Relaxed structures: PbCd3Se3Te

In PbCd3Se3Te, every Cd atom was replaced by Zn, Sn or Hg. Each began in the structure of PbCd3Se3Te, and the atoms and the lattice relaxed within its symmetry.

PbCd3Se3Te (Pmm2), relaxed in HSE06 (VASP):
{"group": "Pmm2", "cell": {"a": 4.488, "b": 9.164, "c": 6.451}, "sites": [["Cd", "1d", 0.5, 0.5, 0.4688], ["Cd", "2g", 0, 0.2553, 0.0071], ["Pb", "1c", 0.5, 0, 0.5107], ["Se", "1a", 0, 0, 0.8004], ["Se", "2h", 0.5, 0.2618, 0.2347], ["Te", "1b", 0, 0.5, 0.7363]]}

PbCd3Se3Te (Pmm2), relaxed in PBEsol (VASP):
{"group": "Pmm2", "cell": {"a": 4.444, "b": 9.078, "c": 6.386}, "sites": [["Cd", "1d", 0.5, 0.5, 0.4688], ["Cd", "2g", 0, 0.2559, 0.0068], ["Pb", "1c", 0.5, 0, 0.5104], ["Se", "1a", 0, 0, 0.8021], ["Se", "2h", 0.5, 0.2616, 0.2346], ["Te", "1b", 0, 0.5, 0.7359]]}

PbZn3Se3Te (Pmm2), relaxed in PBEsol (VASP):
{"group": "Pmm2", "cell": {"a": 4.156, "b": 8.627, "c": 6.087}, "sites": [["Pb", "1c", 0.5, 0, 0.5116], ["Se", "1a", 0, 0, 0.8383], ["Se", "2h", 0.5, 0.2757, 0.223], ["Te", "1b", 0, 0.5, 0.727], ["Zn", "1d", 0.5, 0.5, 0.4643], ["Zn", "2g", 0, 0.2636, 0.0064]]}

PbZn3Se3Te (Pmm2), relaxed in r2SCAN (VASP):
{"group": "Pmm2", "cell": {"a": 4.181, "b": 8.698, "c": 6.117}, "sites": [["Pb", "1c", 0.5, 0, 0.5118], ["Se", "1a", 0, 0, 0.839], ["Se", "2h", 0.5, 0.2765, 0.2227], ["Te", "1b", 0, 0.5, 0.7265], ["Zn", "1d", 0.5, 0.5, 0.4633], ["Zn", "2g", 0, 0.2636, 0.007]]}

PbHg3Se3Te (Pmm2), relaxed in PBEsol (VASP):
{"group": "Pmm2", "cell": {"a": 4.479, "b": 9.153, "c": 6.383}, "sites": [["Hg", "1d", 0.5, 0.5, 0.4692], ["Hg", "2g", 0, 0.2584, 0.0051], ["Pb", "1c", 0.5, 0, 0.5125], ["Se", "1a", 0, 0, 0.8004], ["Se", "2h", 0.5, 0.26, 0.2362], ["Te", "1b", 0, 0.5, 0.7353]]}

PbHg3Se3Te (Pmm2), relaxed in r2SCAN (VASP):
{"group": "Pmm2", "cell": {"a": 4.511, "b": 9.243, "c": 6.436}, "sites": [["Hg", "1d", 0.5, 0.5, 0.4664], ["Hg", "2g", 0, 0.2598, 0.0049], ["Pb", "1c", 0.5, 0, 0.5144], ["Se", "1a", 0, 0, 0.8021], ["Se", "2h", 0.5, 0.2597, 0.2365], ["Te", "1b", 0, 0.5, 0.7343]]}

PbZn3Se3Te (Pmm2), held on the lattice of PbCd3Se3Te, relaxed in HSE06 (VASP):
{"group": "Pmm2", "cell": {"a": 4.487, "b": 9.164, "c": 6.452}, "sites": [["Pb", "1c", 0.5, 0, 0.5211], ["Se", "1a", 0, 0, 0.8267], ["Se", "2h", 0.5, 0.2752, 0.2239], ["Te", "1b", 0, 0.5, 0.7265], ["Zn", "1d", 0.5, 0.5, 0.459], ["Zn", "2g", 0, 0.2639, 0.0094]]}

PbZn3Se3Te (Pmm2), held on the lattice of PbCd3Se3Te, relaxed in PBEsol (VASP):
{"group": "Pmm2", "cell": {"a": 4.451, "b": 9.083, "c": 6.374}, "sites": [["Pb", "1c", 0.5, 0, 0.5186], ["Se", "1a", 0, 0, 0.8293], ["Se", "2h", 0.5, 0.2755, 0.2236], ["Te", "1b", 0, 0.5, 0.7263], ["Zn", "1d", 0.5, 0.5, 0.4611], ["Zn", "2g", 0, 0.2631, 0.0088]]}

PbZn3Se3Te (Pmm2), held on the lattice of PbCd3Se3Te, relaxed in r2SCAN (VASP):
{"group": "Pmm2", "cell": {"a": 4.485, "b": 9.158, "c": 6.438}, "sites": [["Pb", "1c", 0.5, 0, 0.5209], ["Se", "1a", 0, 0, 0.8305], ["Se", "2h", 0.5, 0.2764, 0.2228], ["Te", "1b", 0, 0.5, 0.7253], ["Zn", "1d", 0.5, 0.5, 0.4589], ["Zn", "2g", 0, 0.264, 0.0094]]}
